Relaxed structures: SnGeSi4N8

One point defect at a time was put into SnGeSi4N8: Sn vacancy; Si interstitial. The perfect cell has 56 atoms. Its lattice was held, and the atoms relaxed.

A neutral Sn vacancy in SnGeSi4N8 (I-4), 56-atom cell, spin-polarized, relaxed in HSE06:
{"group": "I-4", "cell": {"a": 9.384, "c": 13.482}, "sites": [["Ge", "8g", 0.2478, 0.7492, 0.8752], ["N", "8g", 0.0967, 0.1397, 0.4122], ["N", "8g", 0.0998, 0.1459, 0.9166], ["N", "8g", 0.1006, 0.6419, 0.1657], ["N", "8g", 0.1012, 0.637, 0.6711], ["N", "8g", 0.1139, 0.1528, 0.2019], ["N", "8g", 0.1155, 0.655, 0.4532], ["N", "8g", 0.1165, 0.1595, 0.7063], ["N", "8g", 0.1174, 0.6457, 0.9528], ["Si", "8g", 0.0686, 0.3257, 0.9368], ["Si", "8g", 0.0691, 0.3166, 0.4368], ["Si", "8g", 0.0696, 0.8165, 0.6909], ["Si", "8g", 0.0723, 0.8195, 0.187], ["Sn", "2a", 0, 0, 0], ["Sn", "2b", 0, 0, 0.5], ["Sn", "2c", 0, 0.5, 0.25]]}

A neutral Sn vacancy in SnGeSi4N8 (I-4), 56-atom cell, spin-polarized, relaxed in PBEsol:
{"group": "I-4", "cell": {"a": 9.409, "c": 13.53}, "sites": [["Ge", "8g", 0.248, 0.75, 0.8755], ["N", "8g", 0.096, 0.1395, 0.411], ["N", "8g", 0.1005, 0.6418, 0.1654], ["N", "8g", 0.1009, 0.6359, 0.6723], ["N", "8g", 0.101, 0.1459, 0.9173], ["N", "8g", 0.1138, 0.1519, 0.2014], ["N", "8g", 0.1152, 0.6552, 0.454], ["N", "8g", 0.1169, 0.159, 0.7063], ["N", "8g", 0.1174, 0.646, 0.9528], ["Si", "8g", 0.069, 0.3166, 0.4369], ["Si", "8g", 0.0698, 0.3268, 0.9346], ["Si", "8g", 0.0701, 0.8131, 0.6915], ["Si", "8g", 0.0723, 0.8195, 0.1866], ["Sn", "2a", 0, 0, 0], ["Sn", "2b", 0, 0, 0.5], ["Sn", "2c", 0, 0.5, 0.25]]}

A neutral Sn vacancy in SnGeSi4N8 (I-4), 56-atom cell, spin-polarized, relaxed in r2SCAN:
{"group": "I-4", "cell": {"a": 9.404, "c": 13.494}, "sites": [["Ge", "8g", 0.2479, 0.7494, 0.8753], ["N", "8g", 0.0964, 0.1398, 0.4116], ["N", "8g", 0.1, 0.1461, 0.9165], ["N", "8g", 0.1005, 0.6421, 0.1653], ["N", "8g", 0.1008, 0.6369, 0.6711], ["N", "8g", 0.1138, 0.1528, 0.2019], ["N", "8g", 0.1153, 0.6551, 0.4536], ["N", "8g", 0.1166, 0.1597, 0.7066], ["N", "8g", 0.1174, 0.6458, 0.9529], ["Si", "8g", 0.0688, 0.3258, 0.9361], ["Si", "8g", 0.0688, 0.3163, 0.4368], ["Si", "8g", 0.0696, 0.8154, 0.6911], ["Si", "8g", 0.0723, 0.8192, 0.1868], ["Sn", "2a", 0, 0, 0], ["Sn", "2b", 0, 0, 0.5], ["Sn", "2c", 0, 0.5, 0.25]]}
